Computed properties of HfNbSn2Se8 (Cm)

HfNbSn2Se8 was derived from HfNbSn2S8 (Cm; itself made from SnS2 by substitution) by replacing S by Se.

Structure relaxed by PBE+D3(BJ) in the program VASP.

Computing times, on virtual CPUs of a shared server
Method | k-points | One run
PBE+D3(BJ) (VASP) | 9×5×9 | 3.4 min on 12 CPUs
One run is the wall time to compute the 12-atom cell from scratch, at fixed geometry with those k-points, plus any analysis of its bands, orbitals and charges, which differs between methods.

The density of states is a broadened average over interpolated bands, and can be 20% or more from the value at the Fermi level itself.

The crystal is monoclinic, Cm (No. 8), with a = 24.565 Å, b = 3.696 Å, c = 6.724 Å, β = 105.6°. Its sites are Se 2a (0.9331, 0, 0.609), 2a (0.3166, 0, 0.617), 2a (0.4323, 0, 0.096), 2a (0.8147, 0, 0.162), 2a (0.1844, 0, 0.871), 2a (0.5667, 0, 0.911), 2a (0.6845, 0, 0.343), 2a (0.0674, 0, 0.391); Nb 2a (0.2469, 0, 0.241); Sn 2a (0.5011, 0, 0.503), 2a (0.7536, 0, 0.754); Hf 2a (0.9987, 0, 0.002).

Property | PBE+D3(BJ)
Formation energy (eV/atom) | −0.663
Volume per atom (Å³) | 24.50
Density of states within 0.4 eV of E_F (states/eV per atom) | 0.32

It has no band gap in PBE+D3(BJ), and the states at the Fermi level are mainly Se p and Nb d.